NaPb4B3N6 (Im-3m)

NaPb4B3N6 was built from NaSr4B3N6 (Im-3m) by replacing Sr by Pb.

How was it computed?
The geometry is from r2SCAN (our DFT code, 500 eV cutoff) under symmetry constraints. Values from the hybrid HSE06 (our DFT code) and PBEsol (our DFT code) follow a separate relaxation.

Computing times, on virtual CPUs of a shared AMD EPYC server
Method | k-points | One run
r2SCAN (our DFT code) | 6×6×6 | 34 s on 1 CPU
PBEsol (our DFT code) | 6×6×6 | 22 s on 1 CPU
SCAN (VASP) | 6×6×6 | not given
mTASK (VASP) | 6×6×6 | not given
HSE06 (our DFT code) | 6×6×6 | 52 s on 8 CPUs
HISS (our DFT code) | 6×6×6 | 38 s on 8 CPUs
One run is the wall time to compute the 14-atom cell from scratch, at fixed geometry with those k-points, plus any analysis of its bands, orbitals and charges, which differs between methods.

A machine-learned potential finds that this structure, once disturbed, distorts and gains at least 30 meV per atom. HSE06 tends to make a metal's bands too wide and its moments too large, so a GGA is often nearer to measurement. The density of states is a broadened average over interpolated bands, and can be 20% or more from the value at the Fermi level itself.

Where are the atoms?
The crystal is cubic (Im-3m). Its primitive cell in POSCAR format:
NaPb4B3N6
1.0
-3.7847 3.7847 3.7847
3.7847 -3.7847 3.7847
3.7847 3.7847 -3.7847
B N Na Pb
3 6 1 4
Direct
0 0.5 0.5
0.5 0 0.5
0.5 0.5 0
0 0.3228 0.3228
0 0.6772 0.6772
0.3228 0 0.3228
0.6772 0 0.6772
0.3228 0.3228 0
0.6772 0.6772 0
0 0 0
0.5 0.5 0.5
0.5 0 0
0 0 0.5
0 0.5 0

What does the calculation predict?
Property | Method and value
Formation energy (eV/atom) | r2SCAN gives −0.168, HSE06 gives −0.002, PBEsol gives −0.086
Volume per atom (Å³) | r2SCAN gives 15.49, HSE06 gives 15.49, PBEsol gives 15.17
Bulk modulus (GPa) | r2SCAN gives 82, HSE06 gives 81, PBEsol gives 83
Density of states within 0.4 eV of E_F (states/eV per atom) | r2SCAN gives 0.09, HSE06 gives 0.05, PBEsol gives 0.12

It has no band gap in r2SCAN, and the states at the Fermi level are mainly N p and Pb p. It has none in HSE06 either.

What is known of its stability?
At 0 K, PBEsol finds it unstable, with imaginary vibration at the zone centre (down to 156i cm⁻¹).